Relaxed structures: Tl3AsSe3

In Tl3AsSe3, a fraction x of the Se atoms was replaced by S. Every composition used one cell of 7 atoms with 3 of these sites, and the atoms and the lattice relaxed.

Tl3AsSe3 (R3m), relaxed in LAK (VASP):
{"group": "R3m", "cell": {"a": 10.453, "c": 7.366}, "sites": [["As", "3a", 0, 0, 0.7036], ["Se", "9b", 0.2125, 0.4251, 0.5096], ["Tl", "9b", 0.1998, 0.3995, 0.9522]]}

Tl3AsSe3 (R3m), relaxed in PBE (CP2K):
{"group": "R3m", "cell": {"a": 10.258, "c": 7.322}, "sites": [["As", "3a", 0, 0, 0.7044], ["Se", "9b", 0.2095, 0.4189, 0.5136], ["Tl", "9b", 0.1999, 0.3998, 0.9479]]}

Tl3AsSe2S (Cm), relaxed in r2SCAN (VASP):
{"group": "Cm", "cell": {"a": 7.54, "b": 9.904, "c": 6.245, "beta": 118.11}, "sites": [["As", "2a", 0.3001, 0, 0.2857], ["S", "2a", 0.2636, 0, 0.9082], ["Se", "4b", 0.0964, 0.1886, 0.2822], ["Tl", "2a", 0.3501, 0.5, 0.458], ["Tl", "4b", 0.1522, 0.3022, 0.8473]]}

Tl3AsSe2S (Cm), relaxed in LAK (VASP):
{"group": "Cm", "cell": {"a": 7.83, "b": 10.248, "c": 6.474, "beta": 119.32}, "sites": [["As", "2a", 0.2957, 0, 0.2841], ["S", "2a", 0.2543, 0, 0.9145], ["Se", "4b", 0.1026, 0.1847, 0.284], ["Tl", "2a", 0.3481, 0.5, 0.4462], ["Tl", "4b", 0.1539, 0.2973, 0.8491]]}

Tl3AsSe2S (Cm), relaxed in PBE (CP2K):
{"group": "Cm", "cell": {"a": 7.848, "b": 10.093, "c": 6.376, "beta": 119.77}, "sites": [["As", "2a", 0.2937, 0, 0.2876], ["S", "2a", 0.2426, 0, 0.905], ["Se", "4b", 0.1024, 0.1905, 0.2898], ["Tl", "2a", 0.3479, 0.5, 0.4354], ["Tl", "4b", 0.161, 0.2957, 0.8516]]}

Tl3AsSeS2 (Cm), relaxed in r2SCAN (VASP):
{"group": "Cm", "cell": {"a": 7.209, "b": 10.277, "c": 6.085, "beta": 117.51}, "sites": [["As", "2a", 0.29, 0, 0.311], ["S", "4b", 0.079, 0.1708, 0.2602], ["Se", "2a", 0.3284, 0, 0.9364], ["Tl", "2a", 0.356, 0.5, 0.4661], ["Tl", "4b", 0.1392, 0.2935, 0.8385]]}

Tl3AsSeS2 (Cm), relaxed in PBEsol (VASP):
{"group": "Cm", "cell": {"a": 6.993, "b": 10.167, "c": 5.895, "beta": 117.81}, "sites": [["As", "2a", 0.2967, 0, 0.3272], ["S", "4b", 0.0749, 0.1729, 0.2612], ["Se", "2a", 0.3551, 0, 0.9482], ["Tl", "2a", 0.3454, 0.5, 0.4643], ["Tl", "4b", 0.132, 0.2877, 0.8245]]}
